Relaxed structures: TiPtGe

In TiPtGe, one Ti atom in 8 was replaced by Cr, Ni or Pd. All runs used one cell of 24 atoms, in which the atoms and the lattice relaxed.

Cr substituting for Ti in TiPtGe (F-43m), 1 in 8, spin-polarized, relaxed in r2SCAN (VASP):
{"group": "F-43m", "cell": {"a": 11.891}, "sites": [["Cr", "4a", 0, 0, 0], ["Ge", "4c", 0.25, 0.25, 0.25], ["Ge", "4d", 0.25, 0.25, 0.75], ["Ge", "24f", 0, 0, 0.2507], ["Pt", "16e", 0.1244, 0.1244, 0.1244], ["Pt", "16e", 0.1252, 0.1252, 0.6252], ["Ti", "4b", 0, 0, 0.5], ["Ti", "24g", 0.0008, 0.25, 0.75]]}

Cr substituting for Ti in TiPtGe (F-43m), 1 in 8, spin-polarized, relaxed in PBEsol (GPAW):
{"group": "F-43m", "cell": {"a": 11.824}, "sites": [["Cr", "4a", 0, 0, 0], ["Ge", "4c", 0.25, 0.25, 0.25], ["Ge", "4d", 0.25, 0.25, 0.75], ["Ge", "24f", 0, 0, 0.2506], ["Pt", "16e", 0.1237, 0.1237, 0.1237], ["Pt", "16e", 0.1252, 0.1252, 0.6252], ["Ti", "4b", 0, 0, 0.5], ["Ti", "24g", 0.0006, 0.25, 0.75]]}

Ni substituting for Ti in TiPtGe (F-43m), 1 in 8, spin-polarized, relaxed in r2SCAN (VASP):
{"group": "F-43m", "cell": {"a": 11.88}, "sites": [["Ge", "4c", 0.25, 0.25, 0.25], ["Ge", "4d", 0.25, 0.25, 0.75], ["Ge", "24f", 0, 0, 0.2498], ["Ni", "4a", 0, 0, 0], ["Pt", "16e", 0.1245, 0.1245, 0.1245], ["Pt", "16e", 0.1252, 0.1252, 0.6252], ["Ti", "4b", 0, 0, 0.5], ["Ti", "24g", 0.0013, 0.25, 0.75]]}

Ni substituting for Ti in TiPtGe (F-43m), 1 in 8, spin-polarized, relaxed in PBEsol (GPAW):
{"group": "F-43m", "cell": {"a": 11.817}, "sites": [["Ge", "4c", 0.25, 0.25, 0.25], ["Ge", "4d", 0.25, 0.25, 0.75], ["Ge", "24f", 0, 0, 0.2497], ["Ni", "4a", 0, 0, 0], ["Pt", "16e", 0.1243, 0.1243, 0.1243], ["Pt", "16e", 0.1252, 0.1252, 0.6252], ["Ti", "4b", 0, 0, 0.5], ["Ti", "24g", 0.0013, 0.25, 0.75]]}

Pd substituting for Ti in TiPtGe (F-43m), 1 in 8, relaxed in r2SCAN (VASP):
{"group": "F-43m", "cell": {"a": 11.927}, "sites": [["Ge", "4c", 0.25, 0.25, 0.25], ["Ge", "4d", 0.25, 0.25, 0.75], ["Ge", "24f", 0, 0, 0.2514], ["Pd", "4a", 0, 0, 0], ["Pt", "16e", 0.1252, 0.1252, 0.6252], ["Pt", "16e", 0.1273, 0.1273, 0.1273], ["Ti", "4b", 0, 0, 0.5], ["Ti", "24g", 0.0023, 0.25, 0.75]]}

Pd substituting for Ti in TiPtGe (F-43m), 1 in 8, relaxed in PBEsol (GPAW):
{"group": "F-43m", "cell": {"a": 11.865}, "sites": [["Ge", "4c", 0.25, 0.25, 0.25], ["Ge", "4d", 0.25, 0.25, 0.75], ["Ge", "24f", 0, 0, 0.2511], ["Pd", "4a", 0, 0, 0], ["Pt", "16e", 0.1252, 0.1252, 0.6252], ["Pt", "16e", 0.1271, 0.1271, 0.1271], ["Ti", "4b", 0, 0, 0.5], ["Ti", "24g", 0.0022, 0.25, 0.75]]}
